Monoclinic Rb3KCd2Pb2 from first principles

The starting structure is a calculated one from the Open Quantum Materials Database.

The geometry is from PBEsol (VASP, 450 eV cutoff) under symmetry constraints. Single-point runs followed with the hybrid HSE06 (VASP). Values from the machine-learned potential PET-OMAD-S follow a separate relaxation.

Computing times, on virtual CPUs of a shared Intel Xeon server
Method | k-points | One run
PBEsol (VASP) | 4×4×4 | 4.1 min on 1 CPU
r2SCAN (VASP) | 4×4×4 | 2.6 min on 4 CPUs
HSE06 (VASP) | 2×2×2 | 3 min on 6 CPUs
HSEsol (VASP) | 2×2×2 | 2.7 min on 6 CPUs
PET-OMAD-S | n/a | under 1 s on 1 CPU
One run is the wall time to compute the 8-atom cell from scratch, at fixed geometry with those k-points, plus any analysis of its bands, orbitals and charges, which differs between methods.

Spin-orbit coupling is left out of the properties listed below, though the crystal holds Pb.

The crystal is monoclinic (Pm). Its primitive cell in JSON:
{"lattice_angstrom": [[7.0513, 0.0, -0.0331], [0.0, 6.6052, 0.0], [-1.8151, 0.0, 6.9542]], "species": ["K", "Rb", "Rb", "Rb", "Cd", "Cd", "Pb", "Pb"], "fractional": [[0.2864, 0.5, 0.2996], [0.9994, 0.0, 0.9994], [0.6463, 0.0, 0.3397], [0.9382, 0.5, 0.6423], [0.4688, 0.2494, 0.8157], [0.4688, 0.7506, 0.8157], [0.2009, 0.0, 0.5486], [0.7263, 0.5, 0.0909]]}

At 0 K, PBEsol finds no imaginary vibration at the zone centre.

Property | Method and value
Band gap (eV) | PBEsol gives 0.09, HSE06 gives 0.43
Formation energy (eV/atom) | PBEsol gives −0.151, PET-OMAD-S gives −0.154
Volume per atom (Å³) | PBEsol gives 40.44, PET-OMAD-S gives 40.59
Bulk modulus (GPa) | PBEsol gives 13, PET-OMAD-S gives 11
Shear modulus (GPa) | PBEsol gives 7, PET-OMAD-S gives 6
Debye temperature from elasticity (K) | PBEsol gives 114, PET-OMAD-S gives 110

r2SCAN-L in the program VASP has no result, as it failed a test of convergence.